Monoclinic La2Al2Se3S from first principles

La2Al2Se3S was derived from LaAlSe2 (Pm) by replacing 25% of the Se by S in an ordered pattern.

Method
Our DFT code relaxed the cell in HSE06, with our DFT code's soft PAW datasets, plane waves to 420 eV, Gaussian smearing of 0.02 eV. That geometry also served for WC+SOC (GPAW). A copy was also relaxed with r2SCAN (our DFT code).

Computing times, on virtual CPUs of a shared AMD EPYC server
Method | k-points | One run
HSE06 (our DFT code) | 5×5×5 | 2.8 min on 2 CPUs
r2SCAN (our DFT code) | 5×5×5 | 1.7 min on 1 CPU
WC+SOC (GPAW) | 5×5×5 | not given
DD-r2SCANH (our DFT code) | 3×3×3 | 91 s on 1 CPU
One run is the wall time to compute the 8-atom cell from scratch, at fixed geometry with those k-points, plus any analysis of its bands, orbitals and charges, which differs between methods. One run of DD-r2SCANH (our DFT code) leaves out the run for its permittivity.

The formation energy's elemental references include the S8 molecule.

Structure
data_La2Al2Se3S
_symmetry_space_group_name_H-M 'Cm'
_symmetry_Int_Tables_number 8
_cell_length_a 8.484
_cell_length_b 8.259
_cell_length_c 5.975
_cell_angle_alpha 90
_cell_angle_beta 112.71
_cell_angle_gamma 90
loop_
_atom_site_label
_atom_site_fract_x
_atom_site_fract_y
_atom_site_fract_z
Al1 0.0269 0.2418 0.423
S1 0.8651 0 0.4176
Se1 0.3538 0 0.4265
Se2 0.2116 0.2492 0.8529
La1 0.0009 0 0.9948
La2 0.5071 0 0.0126

Properties
Band gap (eV): HSE06 gives 0.69, r2SCAN gives 0.52, WC+SOC gives 0.19
Formation energy (eV/atom): HSE06 gives −1.577, r2SCAN gives −1.603
Volume per atom (Å³): HSE06 gives 24.14, r2SCAN gives 24.46
Harmonic-mean electron mass (m_e): r2SCAN gives 0.454

In HSE06 the gap is indirect. SCAN in the program GPAW has no result, as it didn't converge within the allowed steps.

Stability
At 0 K, HSE06 finds no imaginary vibration at the zone centre. Its HSE06 energy of mixing from LaAlSe2 and LaAlS2 in the Pm structure is +15 meV/atom.